Relaxed structures: SrBaNb2O6

One point defect at a time was put into SrBaNb2O6: O vacancy; Nb vacancy; Sr interstitial. The perfect cell has 30 atoms. Its lattice was held, and the atoms relaxed.

A neutral Nb vacancy in SrBaNb2O6 (Fm-3m), 30-atom cell, relaxed in PBE (VASP):
29
Lattice="-4.091 0 4.091 -4.091 0 -4.091 0 -12.2729 -4.091" pbc="T T T"
O -4.248 -10.661 -5.904
O -6.261 -10.11 -4.21
Ba -4.025 -8.434 -4.093
O -2.032 -6.159 -4.085
Sr -4.104 -4.072 -4.051
Sr -4.306 -11.998 -3.893
O -1.777 -9.87 -3.914
O -3.93 -10.274 -2.185
O -6.453 -7.94 -2.224
O -2.255 -4.14 -2.2
Nb -2.006 -10.222 -2.042
Nb -6.12 -6.178 -2.018
O -4.103 -6.244 -2.012
Nb -2.01 -6.119 -2.009
O -0.037 -5.865 -1.982
O -6.051 -4.05 -2.004
Nb -6.179 -2.044 -2.012
O -4.137 -2.012 -2.024
Nb -2.095 -2.001 -1.987
O -1.93 -8.06 -1.933
Sr -3.981 -8.401 -0.065
Ba -4.109 -12 0.026
O -2.013 -5.913 -0.006
Ba -4.12 -4.083 0.018
O -2.066 -2.22 0.005
O -6.177 -2.038 -0.014
O -2.225 -0.115 1.9
O -4.123 -2.284 2.103
O -6.004 -0.211 2.05

A neutral Sr interstitial in SrBaNb2O6 (Fm-3m), 30-atom cell, relaxed in PBE (VASP):
{"group": "I4mm", "cell": {"a": 5.785, "c": 24.546}, "sites": [["Ba", "2a", 0, 0, 0.0151], ["Ba", "2a", 0, 0, 0.3363], ["Ba", "2a", 0, 0, 0.6569], ["Nb", "4b", 0, 0.5, 0.086], ["Nb", "4b", 0, 0.5, 0.2489], ["Nb", "4b", 0, 0.5, 0.4232], ["O", "4b", 0, 0.5, 0.0044], ["O", "4b", 0, 0.5, 0.1676], ["O", "4b", 0, 0.5, 0.336], ["O", "8c", 0.2382, 0.2382, 0.4257], ["O", "8c", 0.2383, 0.2383, 0.2463], ["O", "8c", 0.25, 0.25, 0.586], ["Sr", "2a", 0, 0, 0.1723], ["Sr", "2a", 0, 0, 0.5001], ["Sr", "2a", 0, 0, 0.7833], ["Sr", "2a", 0, 0, 0.8887]]}
